Trigonal In2B4As3N3 from first principles

In2B4As3N3 was built from Ga2B4As3Sb3 (P3m1; itself made from BAs by substitution) by replacing Ga by In, then replacing Sb by N.

Structure relaxed by r2SCAN in our DFT code. Relaxed separately: the hybrid HSE06 (our DFT code) and PBEsol (our DFT code).

Computing times, on virtual CPUs of a shared AMD EPYC server
Method | k-points | One run
r2SCAN (our DFT code) | 11×11×2 | 76 s on 1 CPU
PBEsol (our DFT code) | 11×11×2 | 37 s on 1 CPU
r2SCAN+SOC (our DFT code) | 11×11×2 | 2.6 min on 1 CPU
mBEEF (VASP) | 11×11×2 | not given
HSE06 (our DFT code) | 10×10×2 | 95 s on 4 CPUs
One run is the wall time to compute the 12-atom cell from scratch, at fixed geometry with those k-points, plus any analysis of its bands, orbitals and charges, which differs between methods.

An atom moved by 2.3 Å as the cell relaxed, so its bonds may not be those that it was built with. The cell's proportions changed by 47% as it relaxed. A machine-learned potential finds that this structure, once disturbed, distorts and gains at least 56 meV per atom. HSE06 tends to make a metal's bands too wide and its moments too large, so a GGA is often nearer to measurement. The density of states is a broadened average over interpolated bands, and can be 20% or more from the value at the Fermi level itself.

Trigonal, P3m1 (No. 156), with a = 2.840 Å, c = 21.408 Å
B 1c (2/3, 1/3, 0.6271), 1b (1/3, 2/3, 0.4835), 1a (0, 0, 0.3878), 1c (2/3, 1/3, 0.2914)
In 1a (0, 0, 0.8844), 1b (1/3, 2/3, 0.1645)
As 1a (0, 0, 0.0120), 1c (2/3, 1/3, 0.7211), 1b (1/3, 2/3, 0.5815)
N 1a (0, 0, 0.4613), 1c (2/3, 1/3, 0.3652), 1b (1/3, 2/3, 0.2701)

Method | Formation energy (eV/atom) | Volume per atom (Å³) | Density of states within 0.4 eV of E_F (states/eV per atom) | Highest phonon at Γ (cm⁻¹)
r2SCAN | −0.102 | 12.46 | 0.13 | 1058
HSE06 | −0.059 | 12.33 | 0.10 | n/a
PBEsol | −0.138 | 12.07 | 0.14 | n/a

It has no band gap in r2SCAN. It has none in HSE06 either. Local-orbital LDA in the program CP2K disagrees on the formation energy, giving −0.283 eV/atom.

At 0 K, r2SCAN finds a vibration that is very soft or unstable.